Relaxed structures: Zr6Co4AgAu

A uniaxial stress strained Zr6Co4AgAu along [001]. Positive strain is tensile. The atoms and the rest of the lattice relaxed, so that the only stress is the imposed one.

Zr6Co4AgAu (I4/mmm), relaxed in HSE06:
{"group": "I4/mmm", "cell": {"a": 4.493, "c": 20.314}, "sites": [["Ag", "2b", 0, 0, 0.5], ["Au", "2a", 0, 0, 0], ["Co", "4e", 0, 0, 0.1793], ["Co", "4e", 0, 0, 0.3301], ["Zr", "4d", 0, 0.5, 0.25], ["Zr", "8g", 0, 0.5, 0.0969]]}

Zr6Co4AgAu (I4/mmm), -0.5% uniaxial strain along [001], relaxed in r2SCAN:
{"group": "I4/mmm", "cell": {"a": 4.476, "c": 20.552}, "sites": [["Ag", "2b", 0, 0, 0.5], ["Au", "2a", 0, 0, 0], ["Co", "4e", 0, 0, 0.1772], ["Co", "4e", 0, 0, 0.3282], ["Zr", "4d", 0, 0.5, 0.25], ["Zr", "8g", 0, 0.5, 0.0975]]}

Zr6Co4AgAu (I4/mmm), -0.5% uniaxial strain along [001], relaxed in PBEsol:
{"group": "I4/mmm", "cell": {"a": 4.422, "c": 20.496}, "sites": [["Ag", "2b", 0, 0, 0.5], ["Au", "2a", 0, 0, 0], ["Co", "4e", 0, 0, 0.1767], ["Co", "4e", 0, 0, 0.3269], ["Zr", "4d", 0, 0.5, 0.25], ["Zr", "8g", 0, 0.5, 0.0979]]}

Zr6Co4AgAu (I4/mmm), -0.5% uniaxial strain along [001], relaxed in HSE06:
{"group": "I4/mmm", "cell": {"a": 4.502, "c": 20.227}, "sites": [["Ag", "2b", 0, 0, 0.5], ["Au", "2a", 0, 0, 0], ["Co", "4e", 0, 0, 0.179], ["Co", "4e", 0, 0, 0.3302], ["Zr", "4d", 0, 0.5, 0.25], ["Zr", "8g", 0, 0.5, 0.0967]]}

Zr6Co4AgAu (I4/mmm), +0.5% uniaxial strain along [001], relaxed in r2SCAN:
{"group": "I4/mmm", "cell": {"a": 4.455, "c": 20.758}, "sites": [["Ag", "2b", 0, 0, 0.5], ["Au", "2a", 0, 0, 0], ["Co", "4e", 0, 0, 0.1777], ["Co", "4e", 0, 0, 0.3276], ["Zr", "4d", 0, 0.5, 0.25], ["Zr", "8g", 0, 0.5, 0.0979]]}

Zr6Co4AgAu (I4/mmm), +0.5% uniaxial strain along [001], relaxed in PBEsol:
{"group": "I4/mmm", "cell": {"a": 4.401, "c": 20.702}, "sites": [["Ag", "2b", 0, 0, 0.5], ["Au", "2a", 0, 0, 0], ["Co", "4e", 0, 0, 0.1771], ["Co", "4e", 0, 0, 0.3264], ["Zr", "4d", 0, 0.5, 0.25], ["Zr", "8g", 0, 0.5, 0.0982]]}

Zr6Co4AgAu (I4/mmm), +0.5% uniaxial strain along [001], relaxed in HSE06:
{"group": "I4/mmm", "cell": {"a": 4.482, "c": 20.431}, "sites": [["Ag", "2b", 0, 0, 0.5], ["Au", "2a", 0, 0, 0], ["Co", "4e", 0, 0, 0.1799], ["Co", "4e", 0, 0, 0.33], ["Zr", "4d", 0, 0.5, 0.25], ["Zr", "8g", 0, 0.5, 0.0972]]}

Zr6Co4AgAu (I4/mmm), +1% uniaxial strain along [001], relaxed in r2SCAN (doubtful):
{"group": "I4/mmm", "cell": {"a": 4.445, "c": 20.862}, "sites": [["Ag", "2b", 0, 0, 0.5], ["Au", "2a", 0, 0, 0], ["Co", "4e", 0, 0, 0.1779], ["Co", "4e", 0, 0, 0.3273], ["Zr", "4d", 0, 0.5, 0.25], ["Zr", "8g", 0, 0.5, 0.0981]]}

Zr6Co4AgAu (I4/mmm), +1% uniaxial strain along [001], relaxed in PBEsol:
{"group": "I4/mmm", "cell": {"a": 4.391, "c": 20.805}, "sites": [["Ag", "2b", 0, 0, 0.5], ["Au", "2a", 0, 0, 0], ["Co", "4e", 0, 0, 0.1773], ["Co", "4e", 0, 0, 0.3262], ["Zr", "4d", 0, 0.5, 0.25], ["Zr", "8g", 0, 0.5, 0.0983]]}

Zr6Co4AgAu (I4/mmm), +1% uniaxial strain along [001], relaxed in HSE06:
{"group": "I4/mmm", "cell": {"a": 4.472, "c": 20.532}, "sites": [["Ag", "2b", 0, 0, 0.5], ["Au", "2a", 0, 0, 0], ["Co", "4e", 0, 0, 0.1803], ["Co", "4e", 0, 0, 0.3299], ["Zr", "4d", 0, 0.5, 0.25], ["Zr", "8g", 0, 0.5, 0.0974]]}

Zr6Co4AgAu (I4/mmm), +1% uniaxial strain along [001], other dimensions held, relaxed in r2SCAN:
{"group": "I4/mmm", "cell": {"a": 4.466, "c": 20.862}, "sites": [["Ag", "2b", 0, 0, 0.5], ["Au", "2a", 0, 0, 0], ["Co", "4e", 0, 0, 0.1779], ["Co", "4e", 0, 0, 0.3277], ["Zr", "4d", 0, 0.5, 0.25], ["Zr", "8g", 0, 0.5, 0.098]]}

Zr6Co4AgAu (I4/mmm), +1% uniaxial strain along [001], other dimensions held, relaxed in PBEsol:
{"group": "I4/mmm", "cell": {"a": 4.411, "c": 20.805}, "sites": [["Ag", "2b", 0, 0, 0.5], ["Au", "2a", 0, 0, 0], ["Co", "4e", 0, 0, 0.1773], ["Co", "4e", 0, 0, 0.3264], ["Zr", "4d", 0, 0.5, 0.25], ["Zr", "8g", 0, 0.5, 0.0983]]}

Zr6Co4AgAu (I4/mmm), +1% uniaxial strain along [001], other dimensions held, relaxed in HSE06:
{"group": "I4/mmm", "cell": {"a": 4.492, "c": 20.532}, "sites": [["Ag", "2b", 0, 0, 0.5], ["Au", "2a", 0, 0, 0], ["Co", "4e", 0, 0, 0.1803], ["Co", "4e", 0, 0, 0.3303], ["Zr", "4d", 0, 0.5, 0.25], ["Zr", "8g", 0, 0.5, 0.0973]]}
